Relaxed structures: Li6S2Se

In Li6S2Se, one S atom in 8 was replaced by O, P or As. All runs used one cell of 36 atoms, in which the atoms and the lattice relaxed.

Li6S2Se (C2/m), relaxed in PBEsol (VASP):
{"group": "C2/m", "cell": {"a": 5.748, "b": 5.748, "c": 9.107, "beta": 108.39}, "sites": [["Li", "4h", 0, 0.25, 0.5], ["Li", "8j", 0.1623, 0.25, 0.8251], ["S", "4i", 0.1689, 0.5, 0.3376], ["Se", "2a", 0, 0, 0]]}

O substituting for S in Li6S2Se (C2/m), 1 in 8, relaxed in PBEsol (VASP):
36
Lattice="-8.0123 0.0002 -0.0041 -0.0002 8.0123 0.0041 1.9987 1.9987 -8.5284" pbc="T T T"
Li -1.99 4.006 -7.055
Li -4.006 6.023 -7.055
Li -3.994 1.983 -7.046
Li -0.019 1.995 -7.015
Li -6.029 4.019 -7.046
Li -0.006 6.011 -7.021
Li -6.018 7.993 -7.015
Li -2.002 8.007 -7.021
S -3.984 4.029 -5.644
S -0.03 4.028 -5.612
S -3.984 7.982 -5.612
S -0.031 7.981 -5.596
Li -3.983 2 -4.267
Li -0.028 1.998 -4.253
Li -6.012 4.03 -4.267
Li -6.014 7.984 -4.253
Li -2.01 4.154 -4.175
Li -3.859 6.003 -4.175
Li -0.174 6.004 -4.146
Li -2.009 7.839 -4.146
S -6.01 2.002 -2.88
S -2.006 2.002 -2.88
S -6.01 6.007 -2.88
O -2 6.012 -2.884
Li -2.001 4.181 -1.62
Li -3.832 6.012 -1.62
Li -0.163 6.013 -1.601
Li -2 7.849 -1.601
Li -3.979 2.005 -1.492
Li -0.029 2.003 -1.484
Li -6.007 4.033 -1.492
Li -6.01 7.984 -1.484
Se -3.974 4.039 -0.041
Se -0.029 4.036 -0.032
Se -3.976 7.984 -0.032
Se -0.027 7.985 -0.004

P substituting for S in Li6S2Se (C2/m), 1 in 8, spin-polarized, relaxed in PBEsol (VASP):
36
Lattice="-8.1442 0.0011 0.0061 -0.0011 8.1442 -0.0061 2.0422 2.0422 -8.6948" pbc="T T T"
Se -2.041 2.053 -8.682
Se -6.092 6.104 -8.682
Se -2.042 6.103 -8.681
Li -4.068 2.044 -7.165
Li 0.01 2.042 -7.182
Li -6.101 4.077 -7.165
Li -2.034 4.08 -7.161
Li -4.065 6.111 -7.161
Li 0.005 6.114 -7.178
Li -6.104 8.155 -7.182
Li -2.031 8.15 -7.178
S -4.075 4.07 -5.757
S 0.013 4.067 -5.773
S -4.078 8.159 -5.773
S 0.014 8.159 -5.784
Li 0.009 2.038 -4.352
Li -2.026 4.045 -4.369
Li -4.1 6.119 -4.369
Li 0.024 6.117 -4.379
Li -6.108 8.154 -4.352
Li -2.028 8.169 -4.379
Li -4.075 2.038 -4.341
Li -6.107 4.07 -4.341
S -6.107 2.038 -2.934
S -2.034 2.038 -2.935
S -6.107 6.111 -2.935
P -2.034 6.111 -2.926
Li -4.079 2.038 -1.522
Li 0.006 2.037 -1.531
Li -2.041 4.047 -1.489
Li -6.108 4.066 -1.522
Li -4.098 6.104 -1.489
Li 0.037 6.101 -1.496
Li -6.108 8.151 -1.531
Li -2.044 8.182 -1.496
Se -8.137 0.009 0.004

P substituting for S in Li6S2Se (C2/m), 1 in 8, spin-polarized, relaxed in r2SCAN (VASP):
36
Lattice="-8.2296 0.0084 0.0198 -0.0084 8.2296 -0.0198 2.0765 2.0765 -8.6572" pbc="T T T"
Se -2.051 6.187 -8.647
Li 0.028 2.059 -7.153
Li 0.021 6.179 -7.162
Li -6.179 8.266 -7.153
Li -2.059 8.259 -7.162
Li -4.097 2.082 -7.128
Li -6.156 4.141 -7.128
Li -2.036 4.142 -7.123
Li -4.096 6.202 -7.123
S 0.012 8.25 -5.767
S -4.097 4.141 -5.707
S 0.023 4.119 -5.741
S -4.119 8.261 -5.741
Li -4.116 2.068 -4.307
Li 0.018 2.057 -4.329
Li -2.016 4.042 -4.301
Li -6.17 4.122 -4.307
Li -4.196 6.222 -4.301
Li 0.065 6.195 -4.343
Li -6.181 8.256 -4.329
Li -2.043 8.303 -4.343
S -6.173 2.065 -2.91
S -2.053 2.067 -2.919
S -6.171 6.185 -2.919
P -2.052 6.186 -2.927
Li -4.135 2.061 -1.51
Li 0.004 2.055 -1.521
Li -6.177 4.103 -1.51
Li -2.073 4.075 -1.519
Li -4.163 6.165 -1.519
Li 0.086 6.152 -1.542
Li -6.183 8.242 -1.521
Li -2.086 8.324 -1.542
Se -4.12 0.009 0.01
Se -8.229 4.118 0.01
Se -0.015 8.223 -0.04

As substituting for S in Li6S2Se (C2/m), 1 in 8, spin-polarized, relaxed in PBEsol (VASP):
36
Lattice="-8.1674 0.0018 0.0063 -0.0018 8.1674 -0.0063 2.0481 2.0481 -8.7177" pbc="T T T"
Se -2.052 2.065 -8.698
Se -6.104 6.117 -8.698
Se -2.053 6.116 -8.697
Li 0.013 2.048 -7.204
Li -4.083 2.054 -7.184
Li -6.115 4.086 -7.184
Li -2.044 4.093 -7.18
Li -4.076 6.126 -7.18
Li 0.005 6.131 -7.2
Li -6.121 8.182 -7.204
Li -2.038 8.174 -7.2
S -4.091 4.078 -5.773
S 0.018 4.074 -5.795
S -4.095 8.187 -5.795
S 0.018 8.187 -5.807
Li -4.093 2.045 -4.352
Li 0.016 2.044 -4.365
Li -2.031 4.023 -4.403
Li -6.124 4.076 -4.352
Li -4.146 6.138 -4.403
Li 0.057 6.134 -4.415
Li -6.126 8.185 -4.365
Li -2.035 8.226 -4.415
S -6.125 2.045 -2.942
S -2.04 2.044 -2.943
S -6.125 6.129 -2.943
As -2.04 6.129 -2.932
Li -4.098 2.044 -1.526
Li 0.013 2.043 -1.536
Li -2.046 4.023 -1.465
Li -6.126 4.071 -1.526
Li -4.146 6.123 -1.465
Li 0.073 6.118 -1.474
Li -6.127 8.182 -1.536
Li -2.052 8.242 -1.474
Se -8.155 0.014 0.006

As substituting for S in Li6S2Se (C2/m), 1 in 8, spin-polarized, relaxed in r2SCAN (VASP):
36
Lattice="-8.2484 0.0311 0.0385 -0.0311 8.2484 -0.0385 2.0955 2.0955 -8.7045" pbc="T T T"
Se -2.057 2.127 -8.669
Se -6.153 6.222 -8.669
Se -2.055 6.225 -8.678
Li -4.123 2.123 -7.151
Li 0.038 2.077 -7.194
Li -6.157 4.157 -7.151
Li -2.044 4.178 -7.167
Li -4.102 6.236 -7.167
Li 0.028 6.2 -7.203
Li -6.203 8.317 -7.194
Li -2.08 8.308 -7.203
S 0.042 4.13 -5.789
S -4.15 8.322 -5.789
S 0.014 8.293 -5.824
S -4.099 4.181 -5.722
Li 0.034 2.07 -4.353
Li -1.989 4.034 -4.374
Li 0.069 6.218 -4.398
Li -4.245 6.29 -4.374
Li -6.209 8.313 -4.353
Li -2.062 8.348 -4.398
Li -4.116 2.096 -4.312
Li -6.183 4.164 -4.312
As -2.061 6.219 -2.952
S -6.182 2.097 -2.909
S -2.055 2.091 -2.932
S -6.188 6.225 -2.932
Li -4.156 2.085 -1.498
Li 0.002 2.057 -1.533
Li -6.194 4.123 -1.498
Li -2.084 4.093 -1.509
Li 0.12 6.123 -1.528
Li -4.186 6.196 -1.509
Li -6.223 8.281 -1.533
Li -2.156 8.399 -1.528
Se -0.052 8.227 -0.079
